Relaxed structures: RuSi

Films of RuSi with (110) faces were cut to different thicknesses. Each has the bulk's composition, and bare surfaces. The in-plane lattice was held at the bulk's, and all atoms relaxed.

The (110) surface of RuSi (Pm-3m), 6.1 Å film, relaxed in LDA:
6
Lattice="2.8931 0 0 0 4.0915 0 0 0 17.0915" pbc="T T F"
Si 1.447 0 6.483
Ru 0 2.046 6.596
Ru 0 0 8.546
Si 1.447 2.046 8.546
Ru 0 2.046 10.495
Si 1.447 0 10.608

The (110) surface of RuSi (Pm-3m), 8.2 Å film, relaxed in LDA:
8
Lattice="2.8931 0 0 0 4.0915 0 0 0 19.1373" pbc="T T F"
Si 1.447 0 6.481
Ru 0 2.046 6.592
Si 1.447 2.046 8.514
Ru 0 0 8.596
Ru 0 2.046 10.542
Si 1.447 0 10.623
Ru 0 0 12.546
Si 1.447 2.046 12.657

The (110) surface of RuSi (Pm-3m), 10.2 Å film, relaxed in LDA:
10
Lattice="2.8931 0 0 0 4.0915 0 0 0 21.183" pbc="T T F"
Si 1.447 0 6.462
Ru 0 2.046 6.593
Si 1.447 2.046 8.518
Ru 0 0 8.591
Si 1.447 0 10.592
Ru 0 2.046 10.592
Ru 0 0 12.592
Si 1.447 2.046 12.665
Ru 0 2.046 14.59
Si 1.447 0 14.721

The (110) surface of RuSi (Pm-3m), 12.3 Å film, relaxed in LDA:
12
Lattice="2.8931 0 0 0 4.0915 0 0 0 23.2288" pbc="T T F"
Si 1.447 0 6.461
Ru 0 2.046 6.604
Si 1.447 2.046 8.517
Ru 0 0 8.607
Si 1.447 0 10.597
Ru 0 2.046 10.6
Ru 0 0 12.629
Si 1.447 2.046 12.632
Ru 0 2.046 14.621
Si 1.447 0 14.712
Ru 0 0 16.625
Si 1.447 2.046 16.768
